Relaxed structures: TaMnPt2

One point defect at a time was put into TaMnPt2: Ta vacancy; Pt-on-Ta antisite. The perfect cell has 32 atoms. Its lattice was held, and the atoms relaxed.

A neutral Ta vacancy in TaMnPt2 (P4/mmm), 32-atom cell, spin-polarized, relaxed in r2SCAN:
{"group": "I4/mmm", "cell": {"a": 11.017, "c": 7.938}, "sites": [["Mn", "8i", 0, 0.2439, 0], ["Mn", "8j", 0, 0.2517, 0.5], ["Pt", "16k", 0.1248, 0.3752, 0.25], ["Pt", "16m", 0.1244, 0.1244, 0.2495], ["Ta", "2b", 0, 0, 0.5], ["Ta", "4c", 0, 0.5, 0], ["Ta", "8h", 0.2444, 0.2444, 0.5]]}

A neutral Ta vacancy in TaMnPt2 (P4/mmm), 32-atom cell, spin-polarized, relaxed in PBEsol:
{"group": "I4/mmm", "cell": {"a": 10.856, "c": 7.906}, "sites": [["Mn", "8i", 0, 0.2465, 0], ["Mn", "8j", 0, 0.2521, 0.5], ["Pt", "16k", 0.1248, 0.3752, 0.25], ["Pt", "16m", 0.1242, 0.1242, 0.2485], ["Ta", "2b", 0, 0, 0.5], ["Ta", "4c", 0, 0.5, 0], ["Ta", "8h", 0.2447, 0.2447, 0.5]]}

A neutral Pt-on-Ta antisite in TaMnPt2 (P4/mmm), 32-atom cell, spin-polarized, relaxed in r2SCAN:
{"group": "I4/mmm", "cell": {"a": 11.017, "c": 7.938}, "sites": [["Mn", "8i", 0, 0.2476, 0], ["Mn", "8j", 0, 0.2514, 0.5], ["Pt", "2a", 0, 0, 0], ["Pt", "16k", 0.1246, 0.3754, 0.25], ["Pt", "16m", 0.1255, 0.1255, 0.2537], ["Ta", "2b", 0, 0, 0.5], ["Ta", "4c", 0, 0.5, 0], ["Ta", "8h", 0.2456, 0.2456, 0.5]]}

A neutral Pt-on-Ta antisite in TaMnPt2 (P4/mmm), 32-atom cell, spin-polarized, relaxed in PBEsol:
{"group": "I4/mmm", "cell": {"a": 10.856, "c": 7.906}, "sites": [["Mn", "8i", 0, 0.2491, 0], ["Mn", "8j", 0, 0.2517, 0.5], ["Pt", "2a", 0, 0, 0], ["Pt", "16k", 0.1247, 0.3753, 0.25], ["Pt", "16m", 0.1253, 0.1253, 0.2534], ["Ta", "2b", 0, 0, 0.5], ["Ta", "4c", 0, 0.5, 0], ["Ta", "8h", 0.2462, 0.2462, 0.5]]}
